Crystal record: CdGeN2 (I-4m2)

CdGeN2 was built from BeCN2 (I-4m2) by replacing Be by Cd, then replacing C by Ge.

How was it computed?
The geometry is from r2SCAN (our DFT code, 500 eV cutoff) under symmetry constraints. Values from the hybrid HSE06 (our DFT code) and PBEsol (ABINIT) follow a separate relaxation.

Computing times, on virtual CPUs of a shared AMD EPYC server
Method | k-points | One run
r2SCAN (our DFT code) | 11×11×11 | 64 s on 1 CPU
r2SCAN (VASP) | 11×11×11 | not given
PBEsol (ABINIT) | 11×11×11 | not given
TM (VASP) | 11×11×11 | not given
LAK (VASP) | 11×11×11 | not given
HSE06 (our DFT code) | 10×10×10 | 54 s on 8 CPUs
HISS (our DFT code) | 10×10×10 | 54 s on 8 CPUs
RPA@r2SCAN (VASP) | n/a | not given
One run is the wall time to compute the 4-atom cell from scratch, at fixed geometry with those k-points, plus any analysis of its bands, orbitals and charges, which differs between methods. The RPA's time for a cell covers about twenty starts of its program, on the primitive cell and several k-meshes, which count as one run.

A machine-learned potential finds that this structure, once disturbed, distorts and gains at least 650 meV per atom. The density of states is a broadened average over interpolated bands, and can be 20% or more from the value at the Fermi level itself.

Where are the atoms?
The crystal is tetragonal (I-4m2). Its primitive cell in fractional coordinates:
a, b, c = 3.781, 3.781, 6.306 Å; α, β, γ = 107.45°, 72.55°, 90°
Cd 0 0 0
Ge 0.25 0.25 0.5
N 0.1027 0.3973 0.7945
N 0.3973 0.1027 0.2055

What does the calculation predict?
Property | r2SCAN | HSE06 | PBEsol
Band gap (eV) | 0.07 | 0.84 | 0.00
Formation energy (eV/atom) | 0.773 | 0.895 | 0.768
Volume per atom (Å³) | 20.41 | 20.68 | 20.03
Density of states at E_F (states/eV per atom) | n/a | n/a | 0.10
Highest phonon at Γ (cm⁻¹) | n/a | 990 | n/a

The hybrid HISS in our DFT code disagrees on the band gap, giving 1.40 eV.

What is known of its stability?
At 0 K, local-orbital rev-vdW-DF2 in the program CP2K finds it unstable, with imaginary vibration at the zone centre (down to 62i cm⁻¹). In r2SCAN it is unstable against its elements. The RPA's numerical error is about 5 meV per atom in a crystal with a clear gap and 15 in one without, or at times three times that, so it doesn't resolve smaller differences. In RPA@r2SCAN (VASP), at the r2SCAN geometry, this crystal's formation energy from the elements is 0.841 eV/atom.